Relaxed structures: Al2PSb

A uniaxial stress strained Al2PSb along [11-20]. Positive strain is tensile. Indices refer to the conventional cell of the ordered crystal (P3m1). The atoms and the rest of the lattice relaxed, so that the only stress is the imposed one.

Al2PSb (P3m1), relaxed in r2SCAN (VASP):
{"group": "P3m1", "cell": {"a": 4.101, "c": 6.789}, "sites": [["Al", "1a", 0, 0, 0.526], ["Al", "1c", "2/3", "1/3", 0.9773], ["P", "1a", 0, 0, 0.8765], ["Sb", "1c", "2/3", "1/3", 0.3703]]}

Al2PSb (P3m1), relaxed in TM (VASP):
{"group": "P3m1", "cell": {"a": 4.075, "c": 6.758}, "sites": [["Al", "1a", 0, 0, 0.5272], ["Al", "1c", "2/3", "1/3", 0.9762], ["P", "1a", 0, 0, 0.8777], ["Sb", "1c", "2/3", "1/3", 0.3689]]}

Al2PSb (P3m1), -3% uniaxial strain along [11-20], relaxed in r2SCAN (VASP):
{"group": "Cm", "cell": {"a": 7.169, "b": 3.978, "c": 6.818, "beta": 90.04}, "sites": [["Al", "2a", 0.168, 0.5, 0.9781], ["Al", "2a", 0.3332, 0, 0.5272], ["P", "2a", 0.3376, 0, 0.8758], ["Sb", "2a", 0.1611, 0.5, 0.3688]]}

Al2PSb (P3m1), -3% uniaxial strain along [11-20], relaxed in TM (VASP):
{"group": "Cm", "cell": {"a": 7.129, "b": 3.952, "c": 6.791, "beta": 90.1}, "sites": [["Al", "2a", 0.1689, 0.5, 0.9773], ["Al", "2a", 0.3324, 0, 0.5285], ["P", "2a", 0.339, 0, 0.8768], ["Sb", "2a", 0.1597, 0.5, 0.3674]]}

Al2PSb (P3m1), -1.5% uniaxial strain along [11-20], relaxed in r2SCAN (VASP):
{"group": "Cm", "cell": {"a": 7.137, "b": 4.04, "c": 6.804, "beta": 90.03}, "sites": [["Al", "2a", 0.1675, 0.5, 0.9777], ["Al", "2a", 0.3332, 0, 0.5266], ["P", "2a", 0.3356, 0, 0.8762], ["Sb", "2a", 0.1637, 0.5, 0.3696]]}

Al2PSb (P3m1), -1.5% uniaxial strain along [11-20], relaxed in PBEsol (VASP):
{"group": "Cm", "cell": {"a": 7.128, "b": 4.034, "c": 6.788, "beta": 90.03}, "sites": [["Al", "2a", 0.1676, 0.5, 0.977], ["Al", "2a", 0.3331, 0, 0.5269], ["P", "2a", 0.3358, 0, 0.8772], ["Sb", "2a", 0.1635, 0.5, 0.369]]}

Al2PSb (P3m1), -1.5% uniaxial strain along [11-20], relaxed in TM (VASP):
{"group": "Cm", "cell": {"a": 7.094, "b": 4.013, "c": 6.775, "beta": 90.06}, "sites": [["Al", "2a", 0.1679, 0.5, 0.9767], ["Al", "2a", 0.3328, 0, 0.5278], ["P", "2a", 0.3362, 0, 0.8773], ["Sb", "2a", 0.1631, 0.5, 0.3682]]}

Al2PSb (P3m1), +1.5% uniaxial strain along [11-20], relaxed in r2SCAN (VASP):
{"group": "Cm", "cell": {"a": 7.07, "b": 4.163, "c": 6.774, "beta": 90.02}, "sites": [["Al", "2a", 0.1664, 0.5, 0.5253], ["Al", "2a", 0.3343, 0, 0.9769], ["P", "2a", 0.169, 0.5, 0.8768], ["Sb", "2a", 0.3303, 0, 0.371]]}

Al2PSb (P3m1), +1.5% uniaxial strain along [11-20], relaxed in PBEsol (VASP):
{"group": "Cm", "cell": {"a": 7.056, "b": 4.156, "c": 6.755, "beta": 90.04}, "sites": [["Al", "2a", 0.1663, 0.5, 0.5256], ["Al", "2a", 0.3344, 0, 0.976], ["P", "2a", 0.1692, 0.5, 0.878], ["Sb", "2a", 0.3301, 0, 0.3705]]}

Al2PSb (P3m1), +1.5% uniaxial strain along [11-20], relaxed in TM (VASP):
{"group": "Cm", "cell": {"a": 7.019, "b": 4.136, "c": 6.741, "beta": 90.06}, "sites": [["Al", "2a", 0.166, 0.5, 0.5265], ["Al", "2a", 0.3348, 0, 0.9758], ["P", "2a", 0.1697, 0.5, 0.8781], ["Sb", "2a", 0.3295, 0, 0.3697]]}

Al2PSb (P3m1), +3% uniaxial strain along [11-20], relaxed in r2SCAN (VASP):
{"group": "Cm", "cell": {"a": 7.035, "b": 4.224, "c": 6.758, "beta": 90.04}, "sites": [["Al", "2a", 0.1662, 0.5, 0.5247], ["Al", "2a", 0.3353, 0, 0.9766], ["P", "2a", 0.1713, 0.5, 0.8771], ["Sb", "2a", 0.3272, 0, 0.3717]]}

Al2PSb (P3m1), +3% uniaxial strain along [11-20], relaxed in PBEsol (VASP):
{"group": "Cm", "cell": {"a": 7.018, "b": 4.218, "c": 6.737, "beta": 90.05}, "sites": [["Al", "2a", 0.1662, 0.5, 0.5251], ["Al", "2a", 0.3352, 0, 0.9754], ["P", "2a", 0.1717, 0.5, 0.8784], ["Sb", "2a", 0.3269, 0, 0.3711]]}

Al2PSb (P3m1), +3% uniaxial strain along [11-20], relaxed in TM (VASP):
{"group": "Cm", "cell": {"a": 6.98, "b": 4.197, "c": 6.723, "beta": 90.12}, "sites": [["Al", "2a", 0.1652, 0.5, 0.5259], ["Al", "2a", 0.3363, 0, 0.9753], ["P", "2a", 0.1729, 0.5, 0.8784], ["Sb", "2a", 0.3255, 0, 0.3704]]}

Al2PSb (P3m1), +3% uniaxial strain along [11-20], other dimensions held, relaxed in r2SCAN (VASP):
{"group": "Cm", "cell": {"a": 7.104, "b": 4.224, "c": 6.789, "beta": 90.0}, "sites": [["Al", "2a", 0.1665, 0.5, 0.5244], ["Al", "2a", 0.3346, 0, 0.9769], ["P", "2a", 0.1698, 0.5, 0.8766], ["Sb", "2a", 0.3292, 0, 0.3721]]}

Al2PSb (P3m1), +3% uniaxial strain along [11-20], other dimensions held, relaxed in PBEsol (VASP):
{"group": "Cm", "cell": {"a": 7.093, "b": 4.218, "c": 6.772, "beta": 90.0}, "sites": [["Al", "2a", 0.1666, 0.5, 0.5248], ["Al", "2a", 0.3344, 0, 0.9758], ["P", "2a", 0.1699, 0.5, 0.8778], ["Sb", "2a", 0.3291, 0, 0.3716]]}

Al2PSb (P3m1), +3% uniaxial strain along [11-20], other dimensions held, relaxed in TM (VASP):
{"group": "Cm", "cell": {"a": 7.057, "b": 4.197, "c": 6.759, "beta": 90.0}, "sites": [["Al", "2a", 0.1658, 0.5, 0.5255], ["Al", "2a", 0.3353, 0, 0.9757], ["P", "2a", 0.1708, 0.5, 0.8779], ["Sb", "2a", 0.3281, 0, 0.3709]]}
